Computed properties of YScGa2N4 (R3m)

The starting structure is that of ScN (Fm-3m), with 1/2 of the Sc replaced by Ga and 1/4 of the Sc replaced by Y in one ordered arrangement.

We optimised the atoms and lattice with plane-wave PBEsol in VASP, keeping the symmetry. For comparison we relaxed it with the machine-learned potential PET-MAD-S 1.6.

Computing times, on virtual CPUs of a shared server
Method | k-points | One run
PBEsol (VASP) | 9×9×9 | 3.7 min on 1 CPU
PET-MAD-S 1.6 | n/a | under 1 s on 1 CPU
One run is the wall time to compute the 8-atom cell from scratch, at fixed geometry with those k-points, plus any analysis of its bands, orbitals and charges, which differs between methods.

A machine-learned potential finds that this structure, once disturbed, distorts and gains at least 47 meV per atom.

data_YScGa2N4
_symmetry_space_group_name_H-M 'R3m'
_symmetry_Int_Tables_number 160
_cell_length_a 3.173
_cell_length_b 3.173
_cell_length_c 30.483
_cell_angle_alpha 90
_cell_angle_beta 90
_cell_angle_gamma 120
loop_
_atom_site_label
_atom_site_fract_x
_atom_site_fract_y
_atom_site_fract_z
N1 0 0 0.6324
N2 0 0 0.8713
N3 0 0 0.1209
N4 0 0 0.3766
Sc1 0 0 0.4949
Ga1 0 0 0.0031
Ga2 0 0 0.7487
Y1 0 0 0.252

Y has 6 N at 2.33 Å; Sc has 6 N at 2.21 to 2.25 Å; Ga has 6 N at 2.16 to 2.20 Å.

Property | PBEsol | PET-MAD-S 1.6
Band gap (eV) | 0.64 | n/a
Formation energy (eV/atom) | −0.996 | −1.068
Volume per atom (Å³) | 11.08 | 11.11
Harmonic-mean electron mass (m_e) | 0.312 | n/a
Harmonic-mean hole mass (m_e) | 0.49 | n/a

In PBEsol the gap is indirect; the valence edge is mainly N p; the conduction edge is mainly Y d and Sc d.

At 0 K, PET-MAD-S 1.6 finds it unstable, with imaginary vibration at the zone centre (down to 117i cm⁻¹).